Crystal record: ZrPt2Cu (I4/mmm)

This crystal was derived from TiPt2Cu (I4/mmm) by replacing Ti by Zr.

How was it computed?
Our DFT code relaxed the cell in r2SCAN, with our DFT code's soft PAW datasets, plane waves to 500 eV, Gaussian smearing of 0.1 eV. A copy was also relaxed with the hybrid HSE06 (our DFT code).

Computing times, on virtual CPUs of a shared AMD EPYC server
Method | k-points | One run
r2SCAN (our DFT code) | 14×14×14 | 53 s on 1 CPU
TM (VASP) | 14×14×14 | not given
r2SCAN+SOC (our DFT code) | 14×14×14 | 81 s on 2 CPUs
HISS (our DFT code) | 11×11×11 | 50 s on 8 CPUs
HSE06 (our DFT code) | 11×11×11 | 35 s on 8 CPUs
One run is the wall time to compute the 4-atom cell from scratch, at fixed geometry with those k-points, plus any analysis of its bands, orbitals and charges, which differs between methods.

The plasma energy is the unscreened one, from the bands' slopes on the Fermi surface, which was sampled on a fine grid of its own, and not on the k-mesh. It is not the plasmon's energy, which is shifted by transitions between bands. Among metals that have been measured, Drude fits to optical data mostly come within 10% of such values for simple and noble metals. They are up to about 40% lower for transition metals and their compounds, and lower still for strongly correlated ones. The mean over directions is a root mean square. Spin-orbit coupling can matter with Pt: in tests on metals with 5d elements, it lowered the plasma energy by 5% typically and 17% at most. The resistivity is only the part that phonons cause in a perfect, ordered crystal, by the Boltzmann equation with harmonic phonons and no thermal expansion. In tests, half of 74 compounds measured 1.1 to 2 times r2SCAN's value, or 1.2 to 2.1 times PBEsol's, in part from their defects. A quarter measured more, carbides often several times as much, and a few about a third less than was computed. Spin-orbit coupling is left out, and can matter with Pt: in tests with Ta, W, Re, Ir and Pt, leaving it out put the resistivity 4 to 36% low. The mean over directions is the inverse of the mean conductivity, and is near a polycrystal's value. HSE06 tends to make a metal's bands too wide and its moments too large, so a GGA is often nearer to measurement.

Where are the atoms?
The crystal is tetragonal (I4/mmm). Its primitive cell in extended XYZ format, in Å:
4
Lattice="-2.0052 2.0052 3.8988 2.0052 -2.0052 3.8988 2.0052 2.0052 -3.8988" pbc="T T T"
Zr 0 0 0
Cu 0 0 3.899
Pt 0 2.005 1.949
Pt 2.005 0 1.949

What does the calculation predict?
Formation energy (eV/atom): r2SCAN gives −0.892, HSE06 gives −0.979
Volume per atom (Å³): r2SCAN gives 15.68, HSE06 gives 15.62
Resistivity from phonons at 300 K (mean over directions), in μΩ cm: r2SCAN gives 10.90
Drude plasma energy (mean over directions), in eV: r2SCAN gives 4.83

It has no band gap in r2SCAN. It has none in HISS or HSE06 either.

What is known of its stability?
At 0 K, r2SCAN finds no imaginary vibration in a supercell of 500 atoms.